Relaxed structures: Si6C5Ge

One point defect at a time was put into Si6C5Ge: C vacancy (site 3 of 5); C vacancy (site 4 of 5); Si vacancy (site 1 of 6). The perfect cell has 24 atoms. Its lattice was held, and the atoms relaxed.

Si6C5Ge (Pm), relaxed in r2SCAN:
{"group": "Pm", "cell": {"a": 5.616, "b": 3.159, "c": 7.941, "beta": 90.16}, "sites": [["C", "1a", 0.0001, 0, 0.9984], ["C", "1a", 0.3257, 0, 0.3523], ["C", "1a", 0.6742, 0, 0.648], ["C", "1b", 0.1578, 0.5, 0.6664], ["C", "1b", 0.8409, 0.5, 0.3346], ["Ge", "1b", 0.4934, 0.5, 0.0074], ["Si", "1a", 0, 0, 0.249], ["Si", "1a", 0.328, 0, 0.5914], ["Si", "1a", 0.7107, 0, 0.8843], ["Si", "1b", 0.1292, 0.5, 0.9055], ["Si", "1b", 0.5003, 0.5, 0.2899], ["Si", "1b", 0.8398, 0.5, 0.5726]]}

Si6C5Ge (Pm), relaxed in PBEsol:
{"group": "Pm", "cell": {"a": 5.613, "b": 3.138, "c": 7.953, "beta": 90.16}, "sites": [["C", "1a", 0.1577, 0, 0.6664], ["C", "1a", 0.8415, 0, 0.3342], ["C", "1b", 0.3248, 0.5, 0.3528], ["C", "1b", 0.6732, 0.5, 0.6466], ["C", "1b", 0.9996, 0.5, 0.9994], ["Ge", "1a", 0.4914, 0, 0.0096], ["Si", "1a", 0.1275, 0, 0.9043], ["Si", "1a", 0.5011, 0, 0.2928], ["Si", "1a", 0.8406, 0, 0.5718], ["Si", "1b", 0.0009, 0.5, 0.2488], ["Si", "1b", 0.3282, 0.5, 0.5917], ["Si", "1b", 0.7134, 0.5, 0.8815]]}

A neutral C vacancy (site 3 of 5) in Si6C5Ge (Pm), 24-atom cell, relaxed in r2SCAN:
23
Lattice="0 -6.3173 0 5.6157 -3.1587 -0.008 -0.0113 3.1587 7.9409" pbc="T T T"
Ge 3.035 -4.738 0.071
Si 4.898 -7.897 0.725
Si 1.632 -6.292 0.928
Si 5.168 -4.738 0.868
Si 1.632 -3.184 0.928
C 4.695 -7.897 2.63
C 1.781 -3.185 2.792
C 1.781 0.026 2.792
Si 0.825 -1.579 3.208
Si 3.705 -6.298 3.262
Si 3.705 -3.178 3.262
Si 0.846 -4.738 3.399
C 3.737 -6.329 5.171
C 3.737 -3.147 5.171
C 0.852 -1.579 5.211
C 0.855 1.579 5.28
Si 2.762 -4.738 5.642
Si 2.771 -1.579 5.678
Si 5.596 -6.3 5.929
Si 5.596 -3.176 5.929
Ge 2.838 -4.738 7.885
C 0.04 -3.114 7.895
C 0.04 -0.045 7.895

A neutral C vacancy (site 3 of 5) in Si6C5Ge (Pm), 24-atom cell, relaxed in PBEsol:
23
Lattice="0 -6.2752 0 5.6134 -3.1376 -0.0077 -0.0108 3.1376 7.9535" pbc="T T T"
Ge 3.048 -4.706 0.045
Si 4.896 -7.844 0.734
Si 1.619 -6.237 0.942
Si 5.16 -4.706 0.905
Si 1.619 -3.176 0.942
C 4.692 -7.844 2.634
C 1.788 -3.164 2.805
C 1.788 0.027 2.805
Si 0.828 -1.569 3.235
Si 3.715 -6.234 3.253
Si 3.715 -3.179 3.253
Si 0.841 -4.706 3.41
C 3.744 -6.283 5.17
C 3.744 -3.13 5.17
C 0.855 -1.569 5.224
C 0.852 1.569 5.291
Si 2.758 -4.706 5.634
Si 2.77 -1.569 5.658
Si 5.588 -6.26 5.945
Si 5.588 -3.153 5.945
Ge 2.834 -4.706 7.889
C 0.033 -3.1 7.907
C 0.033 -0.038 7.907

A neutral C vacancy (site 4 of 5) in Si6C5Ge (Pm), 24-atom cell, relaxed in r2SCAN:
23
Lattice="0 -6.3173 0 5.6157 -3.1587 -0.008 -0.0113 3.1587 7.9409" pbc="T T T"
C 5.565 -6.331 0.068
C 5.565 -3.145 0.068
Si 4.83 -7.897 0.781
Si 4.849 -4.738 0.781
Si 1.604 -6.359 0.905
Si 1.604 -3.117 0.905
C 4.823 -7.897 2.701
C 4.748 -4.738 2.667
C 1.899 -3.109 2.753
C 1.899 -0.05 2.753
Si 3.833 -6.348 3.252
Si 3.833 -3.128 3.252
Si 0.916 -1.579 3.406
Si 1.154 -4.738 3.475
C 3.761 -6.33 5.133
C 3.761 -3.146 5.133
C 0.864 -1.579 5.299
Si 2.722 -4.738 5.374
Si 2.773 -1.579 5.639
Si 5.515 -6.341 6.016
Si 5.515 -3.135 6.016
Ge 2.779 -4.738 7.693
Ge 2.801 -1.579 7.881

A neutral C vacancy (site 4 of 5) in Si6C5Ge (Pm), 24-atom cell, relaxed in PBEsol:
23
Lattice="0 -6.2752 0 5.6134 -3.1376 -0.0077 -0.0108 3.1376 7.9535" pbc="T T T"
C 5.568 -6.287 0.059
C 5.568 -3.126 0.059
Si 4.839 -7.844 0.789
Si 4.853 -4.706 0.787
Si 1.594 -6.33 0.926
Si 1.594 -3.083 0.926
C 4.825 -7.844 2.706
C 4.745 -4.706 2.672
C 1.901 -3.09 2.77
C 1.901 -0.048 2.77
Si 3.827 -6.303 3.256
Si 3.827 -3.11 3.256
Si 0.91 -1.569 3.421
Si 1.131 -4.706 3.484
C 3.765 -6.288 5.141
C 3.765 -3.125 5.141
C 0.857 -1.569 5.314
Si 2.712 -4.706 5.362
Si 2.767 -1.569 5.631
Si 5.518 -6.321 6.026
Si 5.518 -3.092 6.026
Ge 2.797 -4.706 7.684
Ge 2.803 -1.569 7.883

A neutral Si vacancy (site 1 of 6) in Si6C5Ge (Pm), 24-atom cell, relaxed in r2SCAN:
23
Lattice="0 -6.3173 0 5.6157 -3.1587 -0.008 -0.0113 3.1587 7.9409" pbc="T T T"
C 5.582 -6.289 0.067
Ge 2.719 -4.738 0.115
C 5.582 -3.187 0.067
Si 4.829 -7.897 0.697
Si 4.802 -4.738 0.831
Si 1.661 -6.632 0.97
Si 1.661 -2.844 0.97
C 4.655 -1.579 2.639
C 4.718 -4.738 2.747
C 1.82 -3.137 2.87
C 1.82 -0.022 2.87
Si 3.755 -6.315 3.345
Si 3.755 -3.161 3.345
Si 0.928 -4.738 3.446
Si 0.888 -1.579 3.521
C 3.839 -6.369 5.246
C 3.839 -3.107 5.246
C 0.903 -1.579 5.401
C 0.922 1.579 5.396
Si 2.832 -1.579 5.79
Ge 2.936 -4.738 6.039
Si 0.016 -3.188 6.04
Si 0.016 0.029 6.04

A neutral Si vacancy (site 1 of 6) in Si6C5Ge (Pm), 24-atom cell, relaxed in PBEsol:
23
Lattice="0 -6.2752 0 5.6134 -3.1376 -0.0077 -0.0108 3.1376 7.9535" pbc="T T T"
C 5.582 -6.249 0.063
Ge 2.718 -4.706 0.109
C 5.582 -3.164 0.063
Si 4.821 -7.844 0.71
Si 4.805 -4.706 0.838
Si 1.667 -6.593 0.973
Si 1.667 -2.819 0.973
C 4.659 -1.569 2.65
C 4.722 -4.706 2.751
C 1.826 -3.117 2.875
C 1.826 -0.021 2.875
Si 3.754 -6.271 3.351
Si 3.754 -3.142 3.351
Si 0.924 -4.706 3.452
Si 0.89 -1.569 3.526
C 3.837 -6.321 5.255
C 3.837 -3.092 5.255
C 0.903 -1.569 5.41
C 0.921 1.569 5.401
Si 2.827 -1.569 5.789
Ge 2.915 -4.706 6.046
Si 0.012 -3.164 6.053
Si 0.012 0.027 6.053
